Relaxed structures: Ba3InSe4Cl

One point defect at a time was put into Ba3InSe4Cl: Cl vacancy; Ba vacancy (14-fold site); Ba vacancy (9-fold site). The perfect cell has 36 atoms. Its lattice was held, and the atoms relaxed.

Ba3InSe4Cl (I4/mcm), relaxed in PBEsol:
{"group": "I4/mcm", "cell": {"a": 8.441, "c": 15.054}, "sites": [["Ba", "4a", 0, 0, 0.25], ["Ba", "8h", 0.1522, 0.3478, 0.5], ["Cl", "4c", 0, 0, 0], ["In", "4b", 0, 0.5, 0.25], ["Se", "16l", 0.1641, 0.3359, 0.1421]]}

A neutral Cl vacancy in Ba3InSe4Cl (I4/mcm), 36-atom cell, spin-polarized, relaxed in r2SCAN (doubtful: the cell's symmetry or starting geometry may have kept it from a lower structure):
{"group": "C2/m", "cell": {"a": 12.17, "b": 15.216, "c": 12.17, "beta": 90.0}, "sites": [["Ba", "4g", 0, 0.2523, 0], ["Ba", "4h", 0, 0.2559, 0.5], ["Ba", "4i", 0.0983, 0, 0.7383], ["Ba", "4i", 0.1001, 0.5, 0.2514], ["Ba", "4i", 0.2385, 0.5, 0.9017], ["Ba", "4i", 0.2492, 0.5, 0.5999], ["Cl", "2b", 0, 0.5, 0], ["Cl", "2c", 0, 0, 0.5], ["Cl", "2d", 0, 0.5, 0.5], ["In", "8j", 0.2497, 0.2499, 0.2491], ["Se", "8j", 0.0849, 0.3564, 0.7482], ["Se", "8j", 0.0919, 0.1375, 0.2343], ["Se", "8j", 0.2365, 0.1383, 0.9094], ["Se", "8j", 0.249, 0.3572, 0.4135]]}

A neutral Cl vacancy in Ba3InSe4Cl (I4/mcm), 36-atom cell, spin-polarized, relaxed in PBEsol:
{"group": "C2/m", "cell": {"a": 11.937, "b": 15.054, "c": 11.937, "beta": 90.0}, "sites": [["Ba", "4g", 0, 0.2537, 0], ["Ba", "4h", 0, 0.2538, 0.5], ["Ba", "4i", 0.0994, 0, 0.7388], ["Ba", "4i", 0.1018, 0.5, 0.2515], ["Ba", "4i", 0.2386, 0.5, 0.8995], ["Ba", "4i", 0.2487, 0.5, 0.601], ["Cl", "2b", 0, 0.5, 0], ["Cl", "2c", 0, 0, 0.5], ["Cl", "2d", 0, 0.5, 0.5], ["In", "8j", 0.2498, 0.25, 0.2489], ["Se", "8j", 0.0821, 0.3567, 0.7485], ["Se", "8j", 0.0892, 0.1374, 0.2362], ["Se", "8j", 0.2363, 0.1378, 0.9123], ["Se", "8j", 0.2492, 0.3573, 0.4161]]}

A neutral Cl vacancy in Ba3InSe4Cl (I4/mcm), 36-atom cell, spin-polarized, relaxed in r2SCAN+rVV10 (doubtful):
{"group": "C2/m", "cell": {"a": 12.058, "b": 15.142, "c": 12.058, "beta": 90.0}, "sites": [["Ba", "4g", 0, 0.2509, 0], ["Ba", "4h", 0, 0.2507, 0.5], ["Ba", "4i", 0.0975, 0, 0.7473], ["Ba", "4i", 0.0984, 0.5, 0.2498], ["Ba", "4i", 0.2467, 0.5, 0.9016], ["Ba", "4i", 0.2497, 0.5, 0.5975], ["Cl", "2b", 0, 0.5, 0], ["Cl", "2c", 0, 0, 0.5], ["Cl", "2d", 0, 0.5, 0.5], ["In", "8j", 0.2499, 0.25, 0.751], ["Se", "8j", 0.0862, 0.357, 0.7488], ["Se", "8j", 0.0884, 0.1412, 0.2451], ["Se", "8j", 0.2439, 0.1412, 0.9126], ["Se", "8j", 0.2493, 0.357, 0.4128]]}

A neutral Ba vacancy (14-fold site) in Ba3InSe4Cl (I4/mcm), 36-atom cell, spin-polarized, relaxed in r2SCAN:
{"group": "C222", "cell": {"a": 12.17, "b": 15.216, "c": 12.17}, "sites": [["Ba", "2b", 0, 0.5, 0], ["Ba", "2c", 0, 0.5, 0.5], ["Ba", "2d", 0, 0, 0.5], ["Ba", "4k", 0.25, 0.25, 0.5864], ["Ba", "4k", 0.25, 0.25, 0.9013], ["Ba", "8l", 0.093, 0.249, 0.2438], ["Cl", "4g", 0, 0.2569, 0], ["Cl", "4h", 0, 0.2657, 0.5], ["In", "8l", 0.2441, 0.0008, 0.7574], ["Se", "8l", 0.0895, 0.3957, 0.7491], ["Se", "8l", 0.0931, 0.1128, 0.7299], ["Se", "8l", 0.2376, 0.3923, 0.0861], ["Se", "8l", 0.2466, 0.1071, 0.404]]}

A neutral Ba vacancy (14-fold site) in Ba3InSe4Cl (I4/mcm), 36-atom cell, spin-polarized, relaxed in PBEsol (doubtful):
{"group": "C222", "cell": {"a": 11.937, "b": 15.054, "c": 11.937}, "sites": [["Ba", "2b", 0, 0.5, 0], ["Ba", "2c", 0, 0.5, 0.5], ["Ba", "2d", 0, 0, 0.5], ["Ba", "4k", 0.25, 0.25, 0.5878], ["Ba", "4k", 0.25, 0.25, 0.8989], ["Ba", "8l", 0.0951, 0.2497, 0.244], ["Cl", "4g", 0, 0.256, 0], ["Cl", "4h", 0, 0.267, 0.5], ["In", "8l", 0.2434, 0, 0.2409], ["Se", "8l", 0.087, 0.3961, 0.7489], ["Se", "8l", 0.0902, 0.113, 0.7292], ["Se", "8l", 0.2367, 0.3903, 0.0831], ["Se", "8l", 0.2463, 0.1067, 0.4073]]}

A neutral Ba vacancy (14-fold site) in Ba3InSe4Cl (I4/mcm), 36-atom cell, spin-polarized, relaxed in r2SCAN+rVV10:
{"group": "C222", "cell": {"a": 12.058, "b": 15.142, "c": 12.058}, "sites": [["Ba", "2b", 0, 0.5, 0], ["Ba", "2c", 0, 0.5, 0.5], ["Ba", "2d", 0, 0, 0.5], ["Ba", "4k", 0.25, 0.25, 0.588], ["Ba", "4k", 0.25, 0.25, 0.8998], ["Ba", "8l", 0.0945, 0.2503, 0.244], ["Cl", "4g", 0, 0.2586, 0], ["Cl", "4h", 0, 0.2655, 0.5], ["In", "8l", 0.2426, 0.0007, 0.7579], ["Se", "8l", 0.089, 0.3961, 0.7488], ["Se", "8l", 0.09, 0.1124, 0.7312], ["Se", "8l", 0.2401, 0.3927, 0.0837], ["Se", "8l", 0.2464, 0.1068, 0.4056]]}

A neutral Ba vacancy (9-fold site) in Ba3InSe4Cl (I4/mcm), 36-atom cell, spin-polarized, relaxed in r2SCAN:
{"group": "Amm2", "cell": {"a": 12.17, "b": 15.216, "c": 12.17}, "sites": [["Ba", "2a", 0, 0, 0.5956], ["Ba", "2a", 0, 0, 0.9104], ["Ba", "2b", 0.5, 0, 0.115], ["Ba", "4c", 0.1607, 0, 0.2536], ["Ba", "4c", 0.3461, 0, 0.7468], ["Ba", "8f", 0.2582, 0.2407, 0.4979], ["Cl", "4c", 0.2394, 0, 0.5025], ["Cl", "4c", 0.2512, 0, 0.0026], ["In", "4d", 0, 0.2497, 0.251], ["In", "4e", 0.5, 0.2423, 0.7441], ["Se", "4d", 0, 0.1431, 0.091], ["Se", "4d", 0, 0.144, 0.4128], ["Se", "4e", 0.5, 0.1347, 0.5834], ["Se", "4e", 0.5, 0.1419, 0.9147], ["Se", "8f", 0.1608, 0.1428, 0.7532], ["Se", "8f", 0.3328, 0.1548, 0.2418]]}

A neutral Ba vacancy (9-fold site) in Ba3InSe4Cl (I4/mcm), 36-atom cell, spin-polarized, relaxed in PBEsol:
{"group": "Amm2", "cell": {"a": 11.937, "b": 15.054, "c": 11.937}, "sites": [["Ba", "2a", 0, 0, 0.5979], ["Ba", "2a", 0, 0, 0.909], ["Ba", "2b", 0.5, 0, 0.1167], ["Ba", "4c", 0.1593, 0, 0.2538], ["Ba", "4c", 0.3479, 0, 0.747], ["Ba", "8f", 0.2573, 0.2412, 0.4979], ["Cl", "4c", 0.2397, 0, 0.5029], ["Cl", "4c", 0.2514, 0, 0.0029], ["In", "4d", 0, 0.2495, 0.2514], ["In", "4e", 0.5, 0.2411, 0.7424], ["Se", "4d", 0, 0.1429, 0.0881], ["Se", "4d", 0, 0.1432, 0.4159], ["Se", "4e", 0.5, 0.1328, 0.5788], ["Se", "4e", 0.5, 0.1413, 0.9173], ["Se", "8f", 0.1639, 0.1428, 0.7539], ["Se", "8f", 0.3299, 0.1553, 0.2416]]}

A neutral Ba vacancy (9-fold site) in Ba3InSe4Cl (I4/mcm), 36-atom cell, spin-polarized, relaxed in r2SCAN+rVV10:
{"group": "Amm2", "cell": {"a": 12.058, "b": 15.142, "c": 12.058}, "sites": [["Ba", "2a", 0, 0, 0.5972], ["Ba", "2a", 0, 0, 0.9087], ["Ba", "2b", 0.5, 0, 0.1171], ["Ba", "4c", 0.1597, 0, 0.2539], ["Ba", "4c", 0.3478, 0, 0.7465], ["Ba", "8f", 0.2575, 0.2417, 0.498], ["Cl", "4c", 0.2403, 0, 0.5024], ["Cl", "4c", 0.2511, 0, 0.0028], ["In", "4d", 0, 0.2498, 0.2511], ["In", "4e", 0.5, 0.2409, 0.743], ["Se", "4d", 0, 0.1434, 0.0894], ["Se", "4d", 0, 0.1439, 0.4142], ["Se", "4e", 0.5, 0.1342, 0.5798], ["Se", "4e", 0.5, 0.1411, 0.9156], ["Se", "8f", 0.1625, 0.1431, 0.7534], ["Se", "8f", 0.3327, 0.1546, 0.243]]}
